Monoclinic Sc2Te2ClBr from first principles

Sc2Te2ClBr was derived from Al2Te2ClBr (Cm) by replacing Al by Sc.

We optimised the atoms and lattice with plane-wave HSE06+D3 in VASP, keeping the symmetry. For comparison we relaxed it with r2SCAN+D3(BJ) (our DFT code) and r2SCAN+rVV10+SOC (our DFT code).

Computing times, on virtual CPUs of a shared Intel Xeon server
Method | k-points | One run
HSE06+D3 (VASP) | 4×3×4 | not given
r2SCAN+D3(BJ) (our DFT code) | 6×4×6 | 2.6 min on 1 CPU
MS-PBEl (VASP) | 6×4×6 | not given
r2SCAN+rVV10+SOC (our DFT code) | 6×4×6 | 2.2 min on 2 CPUs
revM06 (VASP) | 4×2×4 | not given
HSE06+BSE (VASP) | 7×4×7 | not given
One run is the wall time to compute the 6-atom cell from scratch, at fixed geometry with those k-points, plus any analysis of its bands, orbitals and charges, which differs between methods. Semilocal runs correct the energies, forces and stresses of HSE06+D3 (VASP) for a coarse k-mesh, and a single run's time leaves them out. The time of a method with +BSE in its name includes its semilocal bands and screening, but not the run whose gap it borrows.

A machine-learned potential finds that this structure, once disturbed, distorts and gains at least 102 meV per atom. The formation energy's elemental references include the Br2 molecule. HSE06+D3 (VASP): In tests on layered crystals, this functional mostly had a layer's own lattice within 1%, but put the layers 2 to 3% too far apart. The HSE06+D3 k-mesh is coarse, which can put its gap about 0.05 eV off.

Property | Method and value
Band gap (eV) | HSE06+D3 gives 2.46, r2SCAN+D3(BJ) gives 1.79, r2SCAN+rVV10+SOC gives 1.73
Formation energy (eV/atom) | r2SCAN+D3(BJ) gives −1.710, r2SCAN+rVV10+SOC gives −1.706
Volume per atom (Å³) | HSE06+D3 gives 34.92, r2SCAN+D3(BJ) gives 33.55, r2SCAN+rVV10+SOC gives 33.46
Harmonic-mean hole mass (m_e) | HSE06+D3 gives 0.76, r2SCAN+D3(BJ) gives 0.72, r2SCAN+rVV10+SOC gives 0.73

In HSE06+D3 the gap is indirect; the valence edge is mainly Te p. revM06 typically makes a semiconductor's gap 1.3 eV too wide. The hybrid revM06 in the program VASP disagrees on the band gap, giving 4.03 eV. Excitons were added by the Bethe-Salpeter equation (HSE06+BSE, in VASP), on r2SCAN bands moved rigidly to the gap of HSE06+D3. In tests, such excitons' binding energies lay 10 to 90% above those of published calculations. The ions are held still. In a polar crystal their screening weakens the real binding, at times severalfold if it is well under 1 eV. HSE06's gap is often 1 to 3 eV too narrow in a wide-gap crystal, and about 1 eV in a thin film, which puts the excitons too low by as much, and an index up to 15% too high. In HSE06+BSE, the lowest direct exciton's binding energy is 1.02 eV and the lowest bright exciton's energy is 1.93 eV. The binding energy counts from the smallest direct gap, and that exciton is bright.

At 0 K, rVV10 in our DFT code finds it unstable against strain.

The crystal is monoclinic, Cm (No. 8), with a = 13.942 Å, b = 4.493 Å, c = 6.789 Å, β = 99.8°. Its sites are Sc 2a (0.0434, 0, 0.110), 2a (0.3101, 0, 0.030); Cl 2a (0.2158, 0, 0.305); Br 2a (0.1331, 0, 0.803); Te 2a (0.4883, 0, 0.314), 2a (0.8651, 0, 0.826). Sc has 1 Br at 2.61 to 2.68, 1 Cl at 2.46 to 2.54 and 3 Te at 2.81 to 2.87 Å.